Relaxed structures: InAlN2

Films of InAlN2 were cut with (010) or (100) faces. Each has the bulk's composition, and bare surfaces. Indices refer to the conventional cell of the ordered crystal (Pna21). The in-plane lattice was held at the bulk's, and all atoms relaxed.

InAlN2 (Pna21), relaxed in PBE (SIESTA):
{"group": "Pna2_1", "cell": {"a": 5.782, "b": 6.714, "c": 5.432}, "sites": [["Al", "4a", 0.0764, 0.1255, 0.0045], ["In", "4a", 0.0918, 0.6236, 0.0023], ["N", "4a", 0.0588, 0.1027, 0.355], ["N", "4a", 0.1045, 0.6476, 0.4082]]}

The (010) surface of InAlN2 (Pna21), 10.0 Å film, relaxed in r2SCAN (VASP):
24
Lattice="5.3614 0 0 0 5.7146 0 0 0 21.581" pbc="T T F"
N 0.525 0.565 6.497
In 2.58 0.655 6.74
N 3.495 2.52 6.782
Al 5.246 2.204 6.893
N 0.801 3.194 8.141
In 5.353 5.166 8.244
Al 2.686 3.306 8.254
N 3.187 5.125 8.429
N 3.181 2.269 9.804
Al 2.667 0.437 9.961
In 0.004 2.326 9.996
N 0.783 0.325 10.1
N 3.464 5.39 11.481
In 2.684 3.389 11.585
Al 5.347 5.278 11.62
N 0.5 3.445 11.777
N 0.506 0.59 13.152
In 2.672 0.548 13.337
Al 0.005 2.409 13.327
N 3.482 2.521 13.44
Al 2.565 3.511 14.688
N 0.815 3.195 14.799
In 5.261 5.06 14.841
N 3.205 5.15 15.084

The (010) surface of InAlN2 (Pna21), 10.0 Å film, relaxed in PBE (SIESTA):
24
Lattice="5.4316 0 0 0 5.782 0 0 0 21.581" pbc="T T F"
N 0.516 0.562 6.42
In 2.598 0.679 6.702
N 3.536 2.569 6.711
Al 5.306 2.223 6.868
N 0.819 3.234 8.114
Al 2.728 3.345 8.224
In 5.424 5.231 8.215
N 3.232 5.185 8.404
N 3.229 2.295 9.787
Al 2.708 0.444 9.953
In 0.008 2.349 9.993
N 0.804 0.326 10.096
N 3.519 5.456 11.485
In 2.723 3.433 11.588
Al 5.424 5.338 11.628
N 0.513 3.487 11.794
N 0.516 0.597 13.177
In 2.709 0.551 13.366
Al 0.012 2.437 13.357
N 3.534 2.548 13.467
Al 2.59 3.559 14.713
N 0.82 3.213 14.87
In 5.314 5.103 14.879
N 3.232 5.22 15.161

The (100) surface of InAlN2 (Pna21), 8.6 Å film, relaxed in r2SCAN (VASP):
24
Lattice="6.6468 0 0 0 5.3614 0 0 0 19.899" pbc="T T F"
N 4.292 0.506 6.547
In 4.208 2.55 6.718
N 0.68 0.81 6.797
Al 0.815 2.547 7.035
N 5.959 3.492 7.442
In 2.481 0.015 7.471
Al 5.821 0.017 7.463
N 2.395 3.218 7.677
N 5.666 0.501 9.376
In 5.79 2.678 9.532
N 2.649 0.789 9.574
Al 2.513 2.662 9.556
N 3.998 3.469 10.325
Al 4.133 5.343 10.343
In 0.857 5.359 10.367
N 0.98 3.181 10.523
N 4.252 0.537 12.222
Al 0.826 2.698 12.436
In 4.166 2.696 12.428
N 0.688 0.811 12.457
Al 5.832 5.228 12.864
N 5.967 3.49 13.102
In 2.439 5.23 13.181
N 2.355 3.187 13.352

The (100) surface of InAlN2 (Pna21), 8.6 Å film, relaxed in PBE (SIESTA):
24
Lattice="6.7138 0 0 0 5.4316 0 0 0 19.899" pbc="T T F"
N 4.337 0.497 6.465
N 0.685 0.818 6.724
In 4.255 2.567 6.679
Al 0.823 2.573 7.012
In 2.506 0.019 7.433
Al 5.88 0.026 7.433
N 6.02 3.548 7.408
N 2.422 3.267 7.654
N 5.722 0.51 9.364
In 5.844 2.714 9.529
N 2.678 0.805 9.562
Al 2.541 2.7 9.551
N 4.036 3.521 10.337
Al 4.173 5.415 10.348
In 0.87 5.43 10.37
N 0.992 3.226 10.535
N 4.292 0.551 12.245
N 0.694 0.832 12.491
Al 0.834 2.741 12.466
In 4.208 2.734 12.466
Al 5.891 5.289 12.887
N 6.029 3.534 13.175
In 2.459 5.283 13.22
N 2.376 3.213 13.434
